Relaxed structures: CsCuBr3

A uniaxial stress strained CsCuBr3 along [001]. Positive strain is tensile. Indices refer to the conventional cell of the ordered crystal (I4/mmm). The atoms and the rest of the lattice relaxed, so that the only stress is the imposed one.

CsCuBr3 (I4/mmm), relaxed in PBEsol (VASP):
{"group": "I4/mmm", "cell": {"a": 7.302, "c": 10.934}, "sites": [["Br", "4e", 0, 0, 0.211], ["Br", "8h", 0.2302, 0.2302, 0.5], ["Cs", "4d", 0, 0.5, 0.25], ["Cu", "2a", 0, 0, 0], ["Cu", "2b", 0, 0, 0.5]]}

CsCuBr3 (I4/mmm), +0.8% uniaxial strain along [001], relaxed in HSE06 (VASP):
{"group": "I4/mmm", "cell": {"a": 7.599, "c": 11.541}, "sites": [["Br", "4e", 0, 0, 0.1984], ["Br", "8h", 0.2188, 0.2188, 0.5], ["Cs", "4d", 0, 0.5, 0.25], ["Cu", "2a", 0, 0, 0], ["Cu", "2b", 0, 0, 0.5]]}

CsCuBr3 (I4/mmm), +0.8% uniaxial strain along [001], relaxed in PBEsol (VASP):
{"group": "I4/mmm", "cell": {"a": 7.295, "c": 11.023}, "sites": [["Br", "4e", 0, 0, 0.2095], ["Br", "8h", 0.2302, 0.2302, 0.5], ["Cs", "4d", 0, 0.5, 0.25], ["Cu", "2a", 0, 0, 0], ["Cu", "2b", 0, 0, 0.5]]}

CsCuBr3 (I4/mmm), +0.8% uniaxial strain along [001], relaxed in r2SCAN (VASP):
{"group": "I4/mmm", "cell": {"a": 7.435, "c": 11.243}, "sites": [["Br", "4e", 0, 0, 0.2059], ["Br", "8h", 0.2271, 0.2271, 0.5], ["Cs", "4d", 0, 0.5, 0.25], ["Cu", "2a", 0, 0, 0], ["Cu", "2b", 0, 0, 0.5]]}

CsCuBr3 (I4/mmm), +1.6% uniaxial strain along [001], relaxed in HSE06 (VASP):
{"group": "I4/mmm", "cell": {"a": 7.586, "c": 11.633}, "sites": [["Br", "4e", 0, 0, 0.1971], ["Br", "8h", 0.2191, 0.2191, 0.5], ["Cs", "4d", 0, 0.5, 0.25], ["Cu", "2a", 0, 0, 0], ["Cu", "2b", 0, 0, 0.5]]}

CsCuBr3 (I4/mmm), +1.6% uniaxial strain along [001], relaxed in PBEsol (VASP):
{"group": "I4/mmm", "cell": {"a": 7.288, "c": 11.111}, "sites": [["Br", "4e", 0, 0, 0.2081], ["Br", "8h", 0.2302, 0.2302, 0.5], ["Cs", "4d", 0, 0.5, 0.25], ["Cu", "2a", 0, 0, 0], ["Cu", "2b", 0, 0, 0.5]]}

CsCuBr3 (I4/mmm), +1.6% uniaxial strain along [001], relaxed in r2SCAN (VASP):
{"group": "I4/mmm", "cell": {"a": 7.426, "c": 11.332}, "sites": [["Br", "4e", 0, 0, 0.2046], ["Br", "8h", 0.2272, 0.2272, 0.5], ["Cs", "4d", 0, 0.5, 0.25], ["Cu", "2a", 0, 0, 0], ["Cu", "2b", 0, 0, 0.5]]}

CsCuBr3 (I4/mmm), +2.4% uniaxial strain along [001], relaxed in HSE06 (VASP):
{"group": "I4/mmm", "cell": {"a": 7.582, "c": 11.725}, "sites": [["Br", "4e", 0, 0, 0.1958], ["Br", "8h", 0.2192, 0.2192, 0.5], ["Cs", "4d", 0, 0.5, 0.25], ["Cu", "2a", 0, 0, 0], ["Cu", "2b", 0, 0, 0.5]]}

CsCuBr3 (I4/mmm), +2.4% uniaxial strain along [001], relaxed in PBEsol (VASP):
{"group": "I4/mmm", "cell": {"a": 7.281, "c": 11.198}, "sites": [["Br", "4e", 0, 0, 0.2067], ["Br", "8h", 0.2302, 0.2302, 0.5], ["Cs", "4d", 0, 0.5, 0.25], ["Cu", "2a", 0, 0, 0], ["Cu", "2b", 0, 0, 0.5]]}

CsCuBr3 (I4/mmm), +2.4% uniaxial strain along [001], relaxed in r2SCAN (VASP):
{"group": "I4/mmm", "cell": {"a": 7.418, "c": 11.421}, "sites": [["Br", "4e", 0, 0, 0.2033], ["Br", "8h", 0.2273, 0.2273, 0.5], ["Cs", "4d", 0, 0.5, 0.25], ["Cu", "2a", 0, 0, 0], ["Cu", "2b", 0, 0, 0.5]]}

CsCuBr3 (I4/mmm), +2.4% uniaxial strain along [001], other dimensions held, relaxed in HSE06 (VASP):
{"group": "I4/mmm", "cell": {"a": 7.614, "c": 11.725}, "sites": [["Br", "4e", 0, 0, 0.1955], ["Br", "8h", 0.2182, 0.2182, 0.5], ["Cs", "4d", 0, 0.5, 0.25], ["Cu", "2a", 0, 0, 0], ["Cu", "2b", 0, 0, 0.5]]}

CsCuBr3 (I4/mmm), +2.4% uniaxial strain along [001], other dimensions held, relaxed in PBEsol (VASP):
{"group": "I4/mmm", "cell": {"a": 7.303, "c": 11.198}, "sites": [["Br", "4e", 0, 0, 0.2064], ["Br", "8h", 0.2296, 0.2296, 0.5], ["Cs", "4d", 0, 0.5, 0.25], ["Cu", "2a", 0, 0, 0], ["Cu", "2b", 0, 0, 0.5]]}

CsCuBr3 (I4/mmm), +2.4% uniaxial strain along [001], other dimensions held, relaxed in r2SCAN (VASP):
{"group": "I4/mmm", "cell": {"a": 7.447, "c": 11.421}, "sites": [["Br", "4e", 0, 0, 0.2029], ["Br", "8h", 0.2265, 0.2265, 0.5], ["Cs", "4d", 0, 0.5, 0.25], ["Cu", "2a", 0, 0, 0], ["Cu", "2b", 0, 0, 0.5]]}
